NbV2ReS8 (P3m1)

NbV2ReS8 was derived from NbW2ReS8 (P3m1; itself made from WS2 by substitution) by replacing W by V.

Method
We optimised the atoms and lattice with plane-wave PBE+D3(BJ) in VASP, keeping the symmetry.

Computing times, on virtual CPUs of a shared server
Method | k-points | Work | Runs | Total CPU time
PBE+D3(BJ) (VASP) | 12×12×2 | 6 cells of 12 atoms, relaxed | 39 | 14 h
This crystal was computed as one of a series. A total includes any relaxation, mostly from another method's geometry, and further runs for band edges, spin states, other properties or references, whose cells and meshes can differ.

A machine-learned potential finds that this structure, once disturbed, distorts and gains at least 11 meV per atom. In a related crystal, the spin moment per atom still moved on a denser k-mesh. The formation energy's elemental references include the S8 molecule. The density of states is a broadened average over interpolated bands, and can be 20% or more from the value at the Fermi level itself. The spins were started parallel, and another order may lie lower.

Properties
Property | PBE+D3(BJ)
Formation energy (eV/atom) | −0.884
Spin moment per atom (μB) | 0.16
Volume per atom (Å³) | 17.06
Density of states within 0.4 eV of E_F (states/eV per atom) | 0.58

It has no band gap in PBE+D3(BJ), and the states at the Fermi level are mainly V d and Re d. Local-orbital LDA in the program GPAW disagrees on the spin moment per atom, giving 0.00 μB.

Structure
The crystal is trigonal (P3m1). Its primitive cell in extended XYZ format, in Å:
12
Lattice="1.5977 0 2.7672 1.5977 0 -2.7672 0 23.1495 0" pbc="T T T"
S 1.598 7.253 -0.922
S 1.598 1.489 0.922
S 1.598 10.172 -0.922
S 1.598 4.422 0.922
S 1.598 18.617 -0.922
S 1.598 12.89 0.922
S 1.598 21.821 -0.922
S 1.598 15.932 0.922
Nb 1.598 20.229 0.922
V 1.598 2.958 -0.922
V 1.598 8.701 0.922
Re 1.598 14.411 -0.922